Relaxed structures: SrPtGa

One point defect at a time was put into SrPtGa: Ga vacancy; N interstitial; C interstitial. The perfect cell has 24 atoms. Its lattice was held, and the atoms relaxed.

A neutral Ga vacancy in SrPtGa (P-6m2), 24-atom cell, relaxed in r2SCAN (VASP):
{"group": "P-6m2", "cell": {"a": 8.623, "c": 9.069}, "sites": [["Ga", "1b", 0, 0, 0.5], ["Ga", "3j", 0.0053, 0.5026, 0], ["Ga", "3k", 0.0005, 0.5003, 0.5], ["Pt", "1c", "1/3", "2/3", 0], ["Pt", "1d", "1/3", "2/3", 0.5], ["Pt", "3j", 0.3462, 0.1731, 0], ["Pt", "3k", 0.3334, 0.1667, 0.5], ["Sr", "2i", "2/3", "1/3", 0.2434], ["Sr", "6n", 0.163, 0.326, 0.2451]]}

A neutral Ga vacancy in SrPtGa (P-6m2), 24-atom cell, relaxed in PBEsol (VASP):
{"group": "P-6m2", "cell": {"a": 8.621, "c": 8.768}, "sites": [["Ga", "1b", 0, 0, 0.5], ["Ga", "3j", 0.0048, 0.5024, 0], ["Ga", "3k", 0.0012, 0.5006, 0.5], ["Pt", "1c", "1/3", "2/3", 0], ["Pt", "1d", "1/3", "2/3", 0.5], ["Pt", "3j", 0.3458, 0.1729, 0], ["Pt", "3k", 0.3333, 0.1667, 0.5], ["Sr", "2i", "2/3", "1/3", 0.245], ["Sr", "6n", 0.1623, 0.3246, 0.2453]]}

A neutral N interstitial in SrPtGa (P-6m2), 24-atom cell, relaxed in r2SCAN (VASP):
{"group": "P-6m2", "cell": {"a": 8.623, "c": 9.069}, "sites": [["Ga", "2i", "2/3", "1/3", 0.2143], ["Ga", "6n", 0.1654, 0.3308, 0.253], ["N", "1e", "2/3", "1/3", 0], ["Pt", "2g", 0, 0, 0.2604], ["Pt", "6n", 0.0066, 0.5033, 0.2595], ["Sr", "1c", "1/3", "2/3", 0], ["Sr", "1d", "1/3", "2/3", 0.5], ["Sr", "3j", 0.3294, 0.1647, 0], ["Sr", "3k", 0.345, 0.1725, 0.5]]}

A neutral N interstitial in SrPtGa (P-6m2), 24-atom cell, relaxed in PBEsol (VASP):
{"group": "P-6m2", "cell": {"a": 8.621, "c": 8.768}, "sites": [["Ga", "2i", "2/3", "1/3", 0.2191], ["Ga", "6n", 0.1653, 0.3306, 0.2543], ["N", "1e", "2/3", "1/3", 0], ["Pt", "2g", 0, 0, 0.2623], ["Pt", "6n", 0.0071, 0.5036, 0.2596], ["Sr", "1c", "1/3", "2/3", 0], ["Sr", "1d", "1/3", "2/3", 0.5], ["Sr", "3j", 0.3306, 0.1653, 0], ["Sr", "3k", 0.3465, 0.1732, 0.5]]}

A neutral C interstitial in SrPtGa (P-6m2), 24-atom cell, relaxed in r2SCAN (VASP):
{"group": "Amm2", "cell": {"a": 9.069, "b": 8.623, "c": 14.935}, "sites": [["C", "2a", 0, 0, 0.8318], ["Ga", "4c", 0.258, 0, 0.6666], ["Ga", "4c", 0.2641, 0, 0.1652], ["Ga", "8f", 0.2585, 0.2477, 0.9145], ["Pt", "4c", 0.2096, 0, 0.8318], ["Pt", "4c", 0.2526, 0, 0.3319], ["Pt", "8f", 0.2525, 0.25, 0.5818], ["Sr", "2a", 0, 0, 0.0125], ["Sr", "2a", 0, 0, 0.4983], ["Sr", "2b", 0.5, 0, 0.4986], ["Sr", "2b", 0.5, 0, 0.9963], ["Sr", "4d", 0, 0.2288, 0.2415], ["Sr", "4e", 0.5, 0.2465, 0.7495]]}

A neutral C interstitial in SrPtGa (P-6m2), 24-atom cell, relaxed in PBEsol (VASP):
{"group": "Amm2", "cell": {"a": 8.768, "b": 8.621, "c": 14.932}, "sites": [["C", "2a", 0, 0, 0.8318], ["Ga", "4c", 0.2562, 0, 0.6655], ["Ga", "4c", 0.2668, 0, 0.1652], ["Ga", "8f", 0.2562, 0.2496, 0.915], ["Pt", "4c", 0.2161, 0, 0.8318], ["Pt", "4c", 0.2536, 0, 0.3316], ["Pt", "8f", 0.2534, 0.2497, 0.0819], ["Sr", "2a", 0, 0, 0.0125], ["Sr", "2a", 0, 0, 0.4985], ["Sr", "2b", 0.5, 0, 0.4985], ["Sr", "2b", 0.5, 0, 0.9961], ["Sr", "4d", 0, 0.2289, 0.2415], ["Sr", "4e", 0.5, 0.2464, 0.7497]]}
